Relaxed structures: TiSnS3Se

The amount of Bi in TiSnS3Se was varied, by putting it in place of one S atom (site 6 of 6) in cells of 36 and 12 atoms. In each cell the atoms and the lattice relaxed.

TiSnS3Se (P3m1), relaxed in LDA (CP2K):
{"group": "P3m1", "cell": {"a": 3.527, "c": 22.98}, "sites": [["S", "1a", 0, 0, 0.1276], ["S", "1b", "1/3", "2/3", 0.8788], ["S", "1c", "2/3", "1/3", 0.0091], ["S", "1c", "2/3", "1/3", 0.2431], ["S", "1c", "2/3", "1/3", 0.491], ["S", "1c", "2/3", "1/3", 0.757], ["Se", "1a", 0, 0, 0.6199], ["Se", "1b", "1/3", "2/3", 0.3677], ["Sn", "1a", 0, 0, 0.9438], ["Sn", "1b", "1/3", "2/3", 0.6915], ["Ti", "1a", 0, 0, 0.4355], ["Ti", "1b", "1/3", "2/3", 0.1849]]}

Bi substituting for S (site 6 of 6) in TiSnS3Se (P3m1), 5.56% Bi, relaxed in r2SCAN+D3(BJ) (VASP):
{"group": "P31m", "cell": {"a": 6.245, "c": 23.647}, "sites": [["Bi", "1a", 0, 0, 0.7365], ["S", "1a", 0, 0, 0.2476], ["S", "1a", 0, 0, 0.5094], ["S", "1a", 0, 0, 0.9944], ["S", "2b", "1/3", "2/3", 0.2475], ["S", "2b", "1/3", "2/3", 0.5114], ["S", "2b", "1/3", "2/3", 0.7578], ["S", "2b", "1/3", "2/3", 0.9942], ["S", "3c", 0, 0.3333, 0.1194], ["S", "3c", 0, 0.6857, 0.869], ["Se", "3c", 0, 0.3275, 0.6297], ["Se", "3c", 0, 0.6665, 0.3797], ["Sn", "3c", 0, 0.3334, 0.3104], ["Sn", "3c", 0, 0.6665, 0.0569], ["Ti", "3c", 0, 0.3575, 0.8178], ["Ti", "3c", 0, 0.6686, 0.5639]]}

Bi substituting for S (site 6 of 6) in TiSnS3Se (P3m1), 5.56% Bi, relaxed in rev-vdW-DF2 (VASP):
{"group": "P31m", "cell": {"a": 6.262, "c": 23.561}, "sites": [["Bi", "1a", 0, 0, 0.7358], ["S", "1a", 0, 0, 0.2459], ["S", "1a", 0, 0, 0.5083], ["S", "1a", 0, 0, 0.9932], ["S", "2b", "1/3", "2/3", 0.2458], ["S", "2b", "1/3", "2/3", 0.5107], ["S", "2b", "1/3", "2/3", 0.7571], ["S", "2b", "1/3", "2/3", 0.993], ["S", "3c", 0, 0.3333, 0.1211], ["S", "3c", 0, 0.687, 0.8697], ["Se", "3c", 0, 0.3268, 0.6302], ["Se", "3c", 0, 0.6665, 0.3812], ["Sn", "3c", 0, 0.3334, 0.3102], ["Sn", "3c", 0, 0.6664, 0.0572], ["Ti", "3c", 0, 0.3611, 0.8185], ["Ti", "3c", 0, 0.6693, 0.5631]]}

Bi substituting for S (site 6 of 6) in TiSnS3Se (P3m1), 5.56% Bi, relaxed in LDA (CP2K):
{"group": "P31m", "cell": {"a": 6.152, "c": 22.915}, "sites": [["Bi", "1a", 0, 0, 0.7366], ["S", "1a", 0, 0, 0.2435], ["S", "1a", 0, 0, 0.5064], ["S", "1a", 0, 0, 0.9927], ["S", "2b", "1/3", "2/3", 0.2434], ["S", "2b", "1/3", "2/3", 0.5087], ["S", "2b", "1/3", "2/3", 0.7581], ["S", "2b", "1/3", "2/3", 0.9926], ["S", "3c", 0, 0.3332, 0.1226], ["S", "3c", 0, 0.6855, 0.8726], ["Se", "3c", 0, 0.3272, 0.6303], ["Se", "3c", 0, 0.6665, 0.3802], ["Sn", "3c", 0, 0.3334, 0.3088], ["Sn", "3c", 0, 0.6663, 0.0578], ["Ti", "3c", 0, 0.3596, 0.8203], ["Ti", "3c", 0, 0.6691, 0.5623]]}

Bi substituting for S (site 6 of 6) in TiSnS3Se (P3m1), 16.7% Bi, relaxed in r2SCAN+D3(BJ) (VASP):
12
Lattice="3.5919 0 0 -1.7959 -3.1107 0 0 0 -24.7136" pbc="T T T"
S 1.796 -1.037 -24.615
Sn 0 0 -23.127
S 0 -2.074 -21.646
S 1.796 -1.037 -18.606
Sn 0 -2.074 -17.114
Se 0 0 -15.471
S 1.796 -1.037 -12.363
Ti 0 0 -11.082
Se 0 -2.074 -9.534
Bi 1.796 -1.037 -6.299
Ti 0 -2.074 -4.069
S 0 0 -2.891

Bi substituting for S (site 6 of 6) in TiSnS3Se (P3m1), 16.7% Bi, relaxed in rev-vdW-DF2 (VASP):
12
Lattice="3.6037 0 0 -1.8018 -3.1209 0 0 0 -24.546" pbc="T T T"
S 1.802 -1.04 -24.491
Sn 0 0 -22.973
S 0 -2.081 -21.466
S 1.802 -1.04 -18.514
Sn 0 -2.081 -16.993
Se 0 0 -15.318
S 1.802 -1.04 -12.273
Ti 0 0 -10.997
Se 0 -2.081 -9.425
Bi 1.802 -1.04 -6.305
Ti 0 -2.081 -4.053
S 0 0 -2.877

Bi substituting for S (site 6 of 6) in TiSnS3Se (P3m1), 16.7% Bi, relaxed in LDA (CP2K):
12
Lattice="3.5416 0 0 -1.7708 -3.0671 0 0 0 -23.8738" pbc="T T T"
S 1.771 -1.022 -23.827
Sn 0 0 -22.329
S 0 -2.045 -20.843
S 1.771 -1.022 -18.064
Sn 0 -2.045 -16.563
Se 0 0 -14.922
S 1.771 -1.022 -11.978
Ti 0 0 -10.713
Se 0 -2.045 -9.159
Bi 1.771 -1.022 -6.109
Ti 0 -2.045 -3.904
S 0 0 -2.737
